Trigonal Mn2Cu7P3 from first principles

The starting structure is that of Cu3P (P-3c1), with the Cu on one of its sites replaced by Mn.

VASP relaxed the atoms and the lattice in PBE, with PBE PAW potentials (P, Mn_pv, Cu), a 520 eV cutoff, Gaussian smearing of 0.1 eV and 5×5×4 k-points along the computed cell's own vectors. The spins are collinear and spin–orbit coupling is left out, so no moment has an orbital part. An atom's moment is the part within a sphere round it, so the atoms' moments needn't add up to the cell's. In a test, such moments on V to Ni lay typically 0.2 to 0.4 μB from measured ordered moments. In a test, a search of spin orders like the one below ended with antiparallel spins for three in four known antiferromagnets, and with parallel ones for seven in eight ferromagnets.

Computing times, on virtual CPUs of a shared Intel Xeon server
Method | k-points | Work | Runs | Total CPU time
PBE (VASP) | 5×5×4 | 1 cell of 24 atoms, relaxed | 8 | 5.5 h
A total includes any relaxation, mostly from another method's geometry, and further runs for band edges, spin states, other properties or references, whose cells and meshes can differ.

A machine-learned potential finds that the relaxed structure, once disturbed, distorts and gains about 20 meV per atom or more. The PBE formation energy is against the pure elements, each relaxed by the same method, and has no fitted corrections. In a test on known compounds, such values lay typically 0.05 eV per atom from measured enthalpies, and over 0.18 in one case of ten. It doesn't show whether the crystal is stable against other compounds.

The crystal is trigonal (P-3c1). Its 24-atom cell in extended XYZ format, in Å:
24
Lattice="6.9285 0 0 -3.4642 6.0002 0 0 0 7.3156" pbc="T T T"
P 4.53 0 1.829
P -2.265 3.923 1.829
P 1.199 2.077 1.829
P 2.399 0 5.487
P -1.199 2.077 5.487
P 2.265 3.923 5.487
Mn 0 4 1.316
Mn 3.464 2 2.342
Mn 3.464 2 5.999
Mn 0 4 4.974
Cu 2.315 0.392 0.545
Cu 5.431 1.809 0.545
Cu 2.646 3.799 0.545
Cu -1.149 5.608 3.113
Cu 1.967 4.191 3.113
Cu -0.818 2.201 3.113
Cu 1.149 5.608 6.771
Cu -1.967 4.191 6.771
Cu 0.818 2.201 6.771
Cu 4.613 0.392 4.203
Cu 1.497 1.809 4.203
Cu 4.282 3.799 4.203
Cu 0 0 1.829
Cu 0 0 5.487

Spin moments in μB, in the same order of atoms:
PBE: 0.00 0.00 0.00 0.00 0.00 0.00 2.72 −2.72 2.72 −2.72 0.01 0.01 0.01 −0.01 −0.01 −0.01 0.01 0.01 0.01 −0.01 −0.01 −0.01 0.00 0.00

Property | Method and value
Net spin moment of the 24-atom cell | PBE gives 0.00 μB
Formation energy | PBE gives −0.024 eV/atom
Volume | PBE gives 12.67 Å³ per atom

In PBE the state given has antiparallel spins that cancel, and no gap or one of under 0.1 eV. Its spins started with sizes of 4 μB on Mn. The crystal was first relaxed from a start with parallel spins, and two other patterns of signs were then tried at that geometry. The lower lay 98 meV per atom of Mn below the first state, so it was relaxed in its turn and is the one given. The first had parallel spins, with a net moment of 12.48 μB for this cell. An order that wasn't tried may lie lower. The relaxation kept the symmetry of the atoms and their starting spins. Any distortions of under 0.02 Å were then averaged out.